Relaxed structures: Sc5GeS4

In Sc5GeS4, every Sc atom was replaced by In or Bi. Each began in the structure of Sc5GeS4, and the atoms and the lattice relaxed within its symmetry.

Sc5GeS4 (I4/m), relaxed in r2SCAN (VASP):
{"group": "I4/m", "cell": {"a": 8.357, "c": 5.285}, "sites": [["Ge", "2b", 0, 0, 0.5], ["S", "8h", 0.1, 0.6984, 0], ["Sc", "2a", 0, 0, 0], ["Sc", "8h", 0.0997, 0.7008, 0.5]]}

Sc5GeS4 (I4/m), relaxed in PBEsol (VASP):
{"group": "I4/m", "cell": {"a": 8.247, "c": 5.218}, "sites": [["Ge", "2b", 0, 0, 0.5], ["S", "8h", 0.1009, 0.6993, 0], ["Sc", "2a", 0, 0, 0], ["Sc", "8h", 0.0998, 0.6979, 0.5]]}

Sc5GeS4 (I4/m), relaxed in revTPSS (VASP):
{"group": "I4/m", "cell": {"a": 8.324, "c": 5.265}, "sites": [["Ge", "2b", 0, 0, 0.5], ["S", "8h", 0.1003, 0.6988, 0], ["Sc", "2a", 0, 0, 0], ["Sc", "8h", 0.0999, 0.6996, 0.5]]}

In5GeS4 (I4/m), relaxed in PBEsol (VASP):
{"group": "I4/m", "cell": {"a": 8.847, "c": 5.56}, "sites": [["Ge", "2b", 0, 0, 0.5], ["In", "2a", 0, 0, 0], ["In", "8h", 0.0966, 0.7021, 0.5], ["S", "8h", 0.0881, 0.6924, 0]]}

Bi5GeS4 (I4/m), unstable to distortion according to a learned potential, relaxed in PBEsol (VASP):
{"group": "I4/m", "cell": {"a": 9.329, "c": 5.82}, "sites": [["Bi", "2a", 0, 0, 0], ["Bi", "8h", 0.0968, 0.7047, 0.5], ["Ge", "2b", 0, 0, 0.5], ["S", "8h", 0.1149, 0.7129, 0]]}

Bi5GeS4 (I4/m), unstable to distortion according to a learned potential, relaxed in revTPSS (VASP):
{"group": "I4/m", "cell": {"a": 9.47, "c": 5.727}, "sites": [["Bi", "2a", 0, 0, 0], ["Bi", "8h", 0.0838, 0.6959, 0.5], ["Ge", "2b", 0, 0, 0.5], ["S", "8h", 0.1334, 0.7321, 0]]}

In5GeS4 (I4/m), held on the lattice of Sc5GeS4, relaxed in r2SCAN (VASP):
{"group": "I4/m", "cell": {"a": 8.358, "c": 5.285}, "sites": [["Ge", "2b", 0, 0, 0.5], ["In", "2a", 0, 0, 0], ["In", "8h", 0.1019, 0.7053, 0.5], ["S", "8h", 0.0915, 0.6927, 0]]}

In5GeS4 (I4/m), held on the lattice of Sc5GeS4, relaxed in PBEsol (VASP):
{"group": "I4/m", "cell": {"a": 8.246, "c": 5.218}, "sites": [["Ge", "2b", 0, 0, 0.5], ["In", "2a", 0, 0, 0], ["In", "8h", 0.1028, 0.7047, 0.5], ["S", "8h", 0.0926, 0.6931, 0]]}
